Monoclinic Ni8Sn3 from first principles

Ni8Sn3 was derived from Ag8Sn3 (C2/m) by replacing Ag by Ni.

Structure relaxed by PBEsol in our DFT code. Relaxed separately: the hybrid HSE06 (our DFT code), the machine-learned potential SevenNet-0 and r2SCAN (our DFT code).

Computing times, on virtual CPUs of a shared AMD EPYC server
Method | k-points | One run
PBEsol (our DFT code) | 8×8×3 | 64 s on 1 CPU
MS0 (VASP) | 8×8×3 | not given
r2SCAN (our DFT code) | 8×8×3 | 59 s on 1 CPU
HSE06 (our DFT code) | 8×8×3 | 80 s on 6 CPUs
SevenNet-0 | n/a | under 1 s on 1 CPU
One run is the wall time to compute the 11-atom cell from scratch, at fixed geometry with those k-points, plus any analysis of its bands, orbitals and charges, which differs between methods.

The properties listed below are for a state with no moment on Ni. HSE06 tends to make a metal's bands too wide and its moments too large, so a GGA is often nearer to measurement. The density of states is a broadened average over interpolated bands, and can be 20% or more from the value at the Fermi level itself.

The crystal is monoclinic (C2/m). Its primitive cell in extended XYZ format, in Å:
11
Lattice="4.0075 -1.8666 -0.0951 4.0075 1.8666 -0.0951 -2.5247 0 9.4238" pbc="T T T"
Ni 0.718 0 2.489
Ni 4.772 0 6.745
Ni -0.091 0 8.567
Ni 5.581 0 0.667
Ni 1.558 0 5.099
Ni 3.933 0 4.135
Ni 3.164 0 1.616
Ni 2.327 0 7.618
Sn 0 0 0
Sn -0.794 0 6.102
Sn 6.284 0 3.132

Property | PBEsol | HSE06 | SevenNet-0 | r2SCAN
Formation energy (eV/atom) | −0.176 | −0.143 | −0.192 | −0.080
Volume per atom (Å³) | 12.74 | 12.83 | 13.22 | 12.86
Bulk modulus (GPa) | 182 | n/a | 158 | 177
Density of states within 0.4 eV of E_F (states/eV per atom) | 0.92 | 0.44 | n/a | 0.88
Shear modulus (GPa) | 58 | n/a | 33 | 57
Debye temperature from elasticity (K) | 350 | n/a | 268 | 346
Highest phonon at Γ (cm⁻¹) | 258 | n/a | 215 | 256

It has no band gap in PBEsol, and the states at the Fermi level are mainly Ni d. It has none in HSE06 either.

At 0 K, PBEsol finds no imaginary vibration at the zone centre.